Relaxed structures: CaY2O4

In CaY2O4, every Ca atom was replaced by Mg or Zn. Each began in the structure of CaY2O4, and the atoms and the lattice relaxed within its symmetry.

MgY2O4 (Fd-3m), relaxed in r2SCAN (our DFT code):
{"group": "Fd-3m", "origin": 2, "cell": {"a": 9.292}, "sites": [["Mg", "8a", 0.125, 0.125, 0.125], ["O", "32e", 0.0055, 0.0055, 0.7445], ["Y", "16d", 0, 0, 0.5]]}

MgY2O4 (Fd-3m), relaxed in PBEsol (our DFT code):
{"group": "Fd-3m", "origin": 2, "cell": {"a": 9.257}, "sites": [["Mg", "8a", 0.125, 0.125, 0.125], ["O", "32e", 0.0059, 0.0059, 0.7441], ["Y", "16d", 0, 0, 0.5]]}

MgY2O4 (Fd-3m), relaxed in OFR2 (VASP):
{"group": "Fd-3m", "origin": 2, "cell": {"a": 9.242}, "sites": [["Mg", "8a", 0.125, 0.125, 0.125], ["O", "32e", 0.0054, 0.0054, 0.7446], ["Y", "16d", 0, 0, 0.5]]}

ZnY2O4 (Fd-3m), relaxed in PBEsol (our DFT code):
{"group": "Fd-3m", "origin": 2, "cell": {"a": 9.221}, "sites": [["O", "32e", 0.0053, 0.0053, 0.7447], ["Y", "16d", 0, 0, 0.5], ["Zn", "8a", 0.125, 0.125, 0.125]]}

ZnY2O4 (Fd-3m), relaxed in OFR2 (VASP):
{"group": "Fd-3m", "origin": 2, "cell": {"a": 9.225}, "sites": [["O", "32e", 0.0053, 0.0053, 0.7447], ["Y", "16d", 0, 0, 0.5], ["Zn", "8a", 0.125, 0.125, 0.125]]}
